Relaxed structures: LaYLu2O6

In LaYLu2O6, every Lu atom was replaced by Al or Ga. Each began in the structure of LaYLu2O6, and the atoms and the lattice relaxed within its symmetry.

LaYGa2O6 (P-3m1), held on the lattice of LaYLu2O6, relaxed in PBE (VASP):
{"group": "P-3m1", "cell": {"a": 3.75, "c": 12.893}, "sites": [["Ga", "2d", "1/3", "2/3", 0.2414], ["La", "1b", 0, 0, 0.5], ["O", "2c", 0, 0, 0.2393], ["O", "2d", "1/3", "2/3", 0.0837], ["O", "2d", "1/3", "2/3", 0.4032], ["Y", "1a", 0, 0, 0]]}
